Relaxed structures: InGa6P7

One point defect at a time was put into InGa6P7: P vacancy (site 3 of 3); P-on-Ga antisite (site 1 of 2); Ga vacancy (site 2 of 2). The perfect cell has 28 atoms. Its lattice was held, and the atoms relaxed.

InGa6P7 (R3), relaxed in r2SCAN:
{"group": "R3", "cell": {"a": 10.315, "c": 9.554}, "sites": [["Ga", "9b", 0.0457, 0.8086, 0.377], ["Ga", "9b", 0.1413, 0.4288, 0.718], ["In", "3a", 0, 0, 0.7147], ["P", "3a", 0, 0, 0.45], ["P", "9b", 0.0458, 0.8075, 0.1289], ["P", "9b", 0.1339, 0.4147, 0.4713]]}

InGa6P7 (R3), relaxed in r2SCAN+D3(BJ)-ATM:
{"group": "R3", "cell": {"a": 10.278, "c": 9.521}, "sites": [["Ga", "9b", 0.0456, 0.8085, 0.3769], ["Ga", "9b", 0.1413, 0.4289, 0.7181], ["In", "3a", 0, 0, 0.7146], ["P", "3a", 0, 0, 0.4499], ["P", "9b", 0.0458, 0.8075, 0.1288], ["P", "9b", 0.1338, 0.4146, 0.4713]]}

A neutral P vacancy (site 3 of 3) in InGa6P7 (R3), 28-atom cell, spin-polarized, relaxed in r2SCAN:
{"group": "R3", "cell": {"a": 10.315, "c": 19.108}, "sites": [["Ga", "9b", 0.0435, 0.8114, 0.5225], ["Ga", "9b", 0.0437, 0.8038, 0.0278], ["Ga", "9b", 0.1418, 0.4278, 0.3589], ["Ga", "9b", 0.1418, 0.4291, 0.8612], ["In", "3a", 0, 0, 0.3179], ["In", "3a", 0, 0, 0.8589], ["P", "3a", 0, 0, 0.7274], ["P", "9b", 0.0479, 0.7957, 0.9031], ["P", "9b", 0.0493, 0.8128, 0.3973], ["P", "9b", 0.141, 0.4303, 0.2337], ["P", "9b", 0.1432, 0.4326, 0.7357]]}

A neutral P vacancy (site 3 of 3) in InGa6P7 (R3), 28-atom cell, spin-polarized, relaxed in PBEsol:
{"group": "R3", "cell": {"a": 10.286, "c": 19.054}, "sites": [["Ga", "9b", 0.0437, 0.8036, 0.0276], ["Ga", "9b", 0.0437, 0.8118, 0.5225], ["Ga", "9b", 0.1414, 0.4273, 0.3592], ["Ga", "9b", 0.1446, 0.4329, 0.8615], ["In", "3a", 0, 0, 0.3168], ["In", "3a", 0, 0, 0.859], ["P", "3a", 0, 0, 0.7275], ["P", "9b", 0.0485, 0.7956, 0.9029], ["P", "9b", 0.0489, 0.8143, 0.3971], ["P", "9b", 0.1405, 0.4294, 0.234], ["P", "9b", 0.1436, 0.4331, 0.7358]]}

A neutral P vacancy (site 3 of 3) in InGa6P7 (R3), 28-atom cell, spin-polarized, relaxed in r2SCAN+D3(BJ)-ATM:
{"group": "R3", "cell": {"a": 10.278, "c": 19.042}, "sites": [["Ga", "9b", 0.0436, 0.8117, 0.5224], ["Ga", "9b", 0.0437, 0.8038, 0.0277], ["Ga", "9b", 0.1415, 0.4277, 0.3591], ["Ga", "9b", 0.143, 0.4306, 0.8614], ["In", "3a", 0, 0, 0.3171], ["In", "3a", 0, 0, 0.8589], ["P", "3a", 0, 0, 0.7274], ["P", "9b", 0.048, 0.7956, 0.903], ["P", "9b", 0.0492, 0.8133, 0.3972], ["P", "9b", 0.1409, 0.43, 0.2338], ["P", "9b", 0.1434, 0.4328, 0.7358]]}

A neutral P-on-Ga antisite (site 1 of 2) in InGa6P7 (R3), 28-atom cell, relaxed in r2SCAN (doubtful: the cell's symmetry or starting geometry may have kept it from a lower structure):
28
Lattice="5.1573 -2.9776 6.3694 -5.1573 -2.9776 6.3694 0 -5.9552 -6.3694" pbc="T T T"
Ga 1.514 -7.602 -2.76
Ga 0.705 -3.903 -2.776
P -0.035 -5.984 -2.034
Ga -2.921 -8.544 0.455
Ga 3.695 -7.206 0.479
In -0.009 -5.931 0.502
Ga -0.753 -2.094 0.502
P 2.936 -9.325 1.233
P -4.396 -6.824 1.213
P 1.468 -1.71 1.236
P -0.759 -8.197 1.318
P 2.329 -5.486 1.341
P -1.611 -4.128 1.358
Ga 2.942 -9.342 3.59
Ga -0.747 -8.074 3.68
Ga 2.227 -5.529 3.697
P -1.442 -4.247 3.681
P 1.47 -7.663 4.42
P -2.326 -6.495 4.431
P 0.886 -3.73 4.433
P -2.816 -2.542 4.434
P -1.513 -10.122 4.497
P 4.41 -5.257 4.512
Ga 1.424 -7.662 6.789
Ga -2.242 -6.377 6.773
Ga 0.761 -3.811 6.779
P -0.025 -5.936 7.449
In -0.014 -6 9.976

A neutral P-on-Ga antisite (site 1 of 2) in InGa6P7 (R3), 28-atom cell, relaxed in PBEsol:
28
Lattice="5.1429 -2.9693 6.3514 -5.1429 -2.9693 6.3514 0 -5.9385 -6.3514" pbc="T T T"
Ga 1.502 -7.587 -2.752
Ga 0.709 -3.879 -2.773
P -0.028 -5.96 -2.026
Ga -2.916 -8.519 0.454
Ga 3.683 -7.188 0.478
In -0.01 -5.913 0.501
Ga -0.753 -2.095 0.504
P 2.926 -9.301 1.228
P -4.384 -6.805 1.207
P 1.461 -1.707 1.233
P -0.758 -8.174 1.312
P 2.322 -5.468 1.333
P -1.609 -4.126 1.354
Ga 2.938 -9.319 3.581
Ga -0.738 -8.05 3.666
Ga 2.219 -5.516 3.685
P -1.436 -4.244 3.676
P 1.47 -7.645 4.404
P -2.298 -6.446 4.41
P 0.861 -3.735 4.419
P -2.809 -2.536 4.427
P -1.515 -10.093 4.483
P 4.396 -5.24 4.502
Ga 1.421 -7.644 6.766
Ga -2.232 -6.352 6.756
Ga 0.756 -3.803 6.764
P -0.022 -5.922 7.435
In -0.012 -5.982 9.954

A neutral P-on-Ga antisite (site 1 of 2) in InGa6P7 (R3), 28-atom cell, relaxed in r2SCAN+D3(BJ)-ATM (doubtful: this method may have relaxed the cell to another structure than the given one):
28
Lattice="5.1392 -2.9671 6.3472 -5.1392 -2.9671 6.3472 0 -5.9342 -6.3472" pbc="T T T"
Ga 1.511 -7.545 -2.78
Ga 0.703 -3.916 -2.745
P -0.07 -5.975 -2.036
Ga -2.884 -8.495 0.452
Ga 3.693 -7.176 0.47
In 0.001 -5.907 0.497
Ga -0.729 -2.05 0.476
P 2.903 -9.283 1.188
P -4.369 -6.802 1.222
P 1.485 -1.69 1.204
P -0.747 -8.156 1.342
P 2.322 -5.484 1.354
P -1.524 -4.054 1.402
Ga 2.899 -9.268 3.547
Ga -0.766 -8.096 3.711
Ga 2.163 -5.527 3.682
P -1.395 -4.125 3.669
P 0.756 -3.687 4.336
P -2.749 -2.485 4.4
P -1.483 -10.163 4.476
P 1.449 -7.634 4.452
P -2.342 -6.602 4.467
P 4.36 -5.252 4.482
Ga -2.237 -6.389 6.749
Ga 0.715 -3.793 6.731
Ga 1.457 -7.629 6.825
P -0.021 -5.918 7.419
In 0.038 -6.025 9.935

A neutral Ga vacancy (site 2 of 2) in InGa6P7 (R3), 28-atom cell, spin-polarized, relaxed in r2SCAN:
27
Lattice="5.1573 -2.9776 6.3694 -5.1573 -2.9776 6.3694 0 -5.9552 -6.3694" pbc="T T T"
Ga 1.422 -7.594 -2.759
P 0.023 -5.791 -2.139
In -0.007 -5.929 0.385
Ga -2.945 -8.54 0.501
Ga 3.688 -7.223 0.497
Ga -0.771 -2.134 0.466
P 2.922 -9.346 1.23
P -4.413 -6.837 1.21
P 1.448 -1.726 1.239
P -0.758 -8.189 1.301
P 2.306 -5.503 1.331
P -1.578 -4.177 1.326
Ga 2.985 -9.316 3.607
Ga -0.758 -8.094 3.665
Ga 2.246 -5.543 3.7
Ga -1.459 -4.242 3.68
P 1.459 -7.677 4.427
P 0.763 -3.801 4.421
P -1.568 -10.151 4.494
P -2.162 -6.359 4.457
P 4.442 -5.325 4.5
P -2.822 -2.497 4.501
Ga 1.446 -7.685 6.815
Ga -2.235 -6.38 6.814
Ga 0.741 -3.838 6.789
P -0.008 -5.96 7.491
In 0 -6.029 10.03

A neutral Ga vacancy (site 2 of 2) in InGa6P7 (R3), 28-atom cell, spin-polarized, relaxed in PBEsol (doubtful):
27
Lattice="5.1429 -2.9693 6.3514 -5.1429 -2.9693 6.3514 0 -5.9385 -6.3514" pbc="T T T"
Ga 1.407 -7.538 -2.742
Ga -2.152 -6.317 -2.746
P 0.047 -5.643 -2.185
In 0.002 -5.903 0.356
Ga -0.766 -2.123 0.435
Ga -2.963 -8.484 0.501
Ga 3.73 -7.192 0.515
P 2.924 -9.316 1.224
P 1.452 -1.718 1.228
P -0.755 -8.155 1.289
P 2.31 -5.48 1.32
P -1.569 -4.163 1.326
P -4.388 -6.835 1.389
Ga -0.788 -8.012 3.67
Ga 2.278 -5.517 3.706
Ga -1.46 -4.301 3.696
P 1.452 -7.652 4.425
P -2.364 -6.38 4.355
P 0.764 -3.781 4.409
P -1.548 -10.116 4.48
P 4.519 -5.42 4.453
P -2.809 -2.502 4.478
Ga -2.226 -6.359 6.723
Ga 1.436 -7.71 6.828
Ga 0.742 -3.829 6.776
P -0.013 -5.956 7.469
In -0.013 -6.052 10.011

A neutral Ga vacancy (site 2 of 2) in InGa6P7 (R3), 28-atom cell, spin-polarized, relaxed in r2SCAN+D3(BJ)-ATM:
27
Lattice="5.1392 -2.9671 6.3472 -5.1392 -2.9671 6.3472 0 -5.9342 -6.3472" pbc="T T T"
Ga 1.417 -7.564 -2.747
P 0.029 -5.754 -2.141
In -0.007 -5.906 0.379
Ga -2.938 -8.506 0.503
Ga 3.681 -7.197 0.5
Ga -0.765 -2.128 0.459
P 2.913 -9.315 1.223
P -4.397 -6.813 1.237
P 1.443 -1.72 1.235
P -0.754 -8.159 1.294
P 2.297 -5.484 1.327
P -1.574 -4.161 1.322
Ga 2.976 -9.28 3.592
Ga -0.759 -8.062 3.652
Ga 2.243 -5.524 3.689
Ga -1.457 -4.231 3.669
P 1.452 -7.65 4.414
P -2.178 -6.341 4.431
P 0.761 -3.787 4.405
P -1.56 -10.116 4.481
P 4.441 -5.322 4.476
P -2.811 -2.484 4.487
Ga 1.438 -7.663 6.796
Ga -2.232 -6.359 6.783
Ga 0.739 -3.825 6.764
P -0.011 -5.94 7.461
In 0 -6.013 9.994
